Crystal record: CrVN2Cl2 (P-6m2)

The starting structure is that of MoS2 (P6_3/mmc), with Mo replaced by equal parts of Cr and V and S replaced by equal parts of N and Cl in one ordered arrangement.

How was it computed?
VASP relaxed the cell in rev-vdW-DF2, with PBE PAW potentials (N, Cl, V_sv, Cr_pv), a 520 eV cutoff, Gaussian smearing of 0.1 eV.

Computing times, on virtual CPUs of a shared server
Method | k-points | One run
rev-vdW-DF2 (VASP) | 14×14×4 | 4.6 min on 6 CPUs
One run is the wall time to compute the 6-atom cell from scratch, at fixed geometry with those k-points, plus any analysis of its bands, orbitals and charges, which differs between methods.

A machine-learned potential finds that this structure, once disturbed, distorts and gains at least 99 meV per atom. The density of states is a broadened average over interpolated bands, and can be 20% or more from the value at the Fermi level itself. Bulk CrVN2Cl2 was computed with parallel spins. At its relaxed geometry under rev-vdW-DF2, one antiparallel start ends about 120 meV per magnetic atom lower, so the moment, gap and stability given are not the ground state's.

Where are the atoms?
data_CrVN2Cl2
_symmetry_space_group_name_H-M 'P-6m2'
_symmetry_Int_Tables_number 187
_cell_length_a 3.214
_cell_length_b 3.214
_cell_length_c 10.484
_cell_angle_alpha 90
_cell_angle_beta 90
_cell_angle_gamma 120
loop_
_atom_site_label
_atom_site_fract_x
_atom_site_fract_y
_atom_site_fract_z
N1 0.6667 0.3333 0.4284
Cl1 0.3333 0.6667 0.1534
V1 0.3333 0.6667 0.5
Cr1 0.6667 0.3333 0

What does the calculation predict?
Method | Formation energy (eV/atom) | Spin moment per atom (μB) | Volume per atom (Å³) | Density of states at E_F (states/eV per atom)
rev-vdW-DF2 | −0.445 | 0.75 | 15.63 | 0.68

It has no band gap in rev-vdW-DF2, and the states at the Fermi level are mainly Cr d and V d.